Relaxed structures: KLaTi2O6

The amount of P in KLaTi2O6 was varied, by putting it in place of one O atom (site 1 of 3) in cells of 20 and 10 atoms. In each cell the atoms and the lattice relaxed.

P substituting for O (site 1 of 3) in KLaTi2O6 (Amm2), 8.33% P, spin-polarized, relaxed in PBE (VASP):
20
Lattice="0.439 0.0502 5.8758 -5.8756 -0.0503 -0.4406 -0.0674 -8.1536 -0.0674" pbc="T T T"
K -5.865 -0.223 -0.399
La -5.559 -3.995 -0.117
Ti -2.843 -2.082 -0.103
O -4.472 -6.006 0.986
O -4.461 -2.07 1.022
P -1.506 -6.027 1.233
O -1.582 -2.241 1.157
O -5.549 -8.121 2.627
Ti -5.56 -6.319 2.616
Ti -5.5 -2.082 2.675
O 0.053 -3.88 2.793
K -2.699 -0.173 2.75
La -2.417 -3.945 3.056
O -4.249 -2.272 3.926
O -4.189 -5.835 3.986
O -1.313 -5.956 4.143
O -1.278 -2.02 4.155
Ti -2.773 -6.364 5.404
O -2.745 -3.87 5.431
O -2.689 -0.008 5.487

P substituting for O (site 1 of 3) in KLaTi2O6 (Amm2), 16.7% P, relaxed in PBE (VASP):
10
Lattice="3.608 0.2239 3.6104 2.5577 0.0002 -2.5561 0.3111 8.7303 0.3118" pbc="T T T"
La 3.307 4.703 -1.786
O 4.275 2.407 -0.817
O 4.33 6.808 -0.761
Ti 3.077 1.803 0.542
O 3.046 4.901 0.511
Ti 3.526 6.664 0.992
O 3.514 8.775 0.98
K 6.449 8.67 1.359
O 4.775 6.382 2.242
P 4.871 2.603 2.337
